Crystal record: SrBeSi2As4 (I-4)

SrBeSi2As4 was built from MgBeSi2As4 (I-4) by replacing Mg by Sr.

How was it computed?
Structure relaxed by r2SCAN in our DFT code. Also run on that structure: the hybrid HSE06 (our DFT code). Relaxed separately: PBEsol (our DFT code) and the machine-learned potential PET-MAD-S 1.6.

Computing times, on virtual CPUs of a shared AMD EPYC server
Method | k-points | One run
r2SCAN (our DFT code) | 6×6×6 | 58 s on 1 CPU
PBEsol (our DFT code) | 6×6×6 | 33 s on 1 CPU
r2SCAN+rVV10 (our DFT code) | 6×6×6 | 38 s on 1 CPU
TASK (VASP) | 6×6×6 | not given
B1WC (VASP) | 4×4×4 | not given
HSE06 (our DFT code) | 4×4×4 | 58 s on 2 CPUs
PET-MAD-S 1.6 | n/a | under 1 s on 1 CPU
One run is the wall time to compute the 8-atom cell from scratch, at fixed geometry with those k-points, plus any analysis of its bands, orbitals and charges, which differs between methods.

The cell's proportions changed by 47% as it relaxed. A machine-learned potential finds that this structure, once disturbed, distorts and gains at least 30 meV per atom.

Where are the atoms?
The crystal is tetragonal, I-4 (No. 82), with a = 6.302 Å, c = 9.199 Å. Its sites are Be 2d (1/2, 0, 1/4); Sr 2a (0, 0, 0); Si 2b (0, 0, 1/2), 2c (0, 1/2, 1/4); As 8g (0.291, 0.294, 0.152). Sr has 4 As at 2.96 Å; Be has 4 As at 2.45 Å; Si has 4 As at 2.32 to 2.42 Å.

What does the calculation predict?
Band gap (eV): r2SCAN gives 0.29, HSE06 gives 0.61, PBEsol gives 0.00
Formation energy (eV/atom): r2SCAN gives −0.239, PBEsol gives −0.146, PET-MAD-S 1.6 gives −0.243
Volume per atom (Å³): r2SCAN gives 22.83, PBEsol gives 21.71, PET-MAD-S 1.6 gives 23.16
Highest TO phonon at Γ (cm⁻¹): PBEsol gives 400, PET-MAD-S 1.6 gives 408

The r2SCAN gap is so narrow that the bands may be crossed or inverted.

What is known of its stability?
At 0 K, PBEsol finds it unstable, with imaginary vibration at the zone centre (down to 54i cm⁻¹).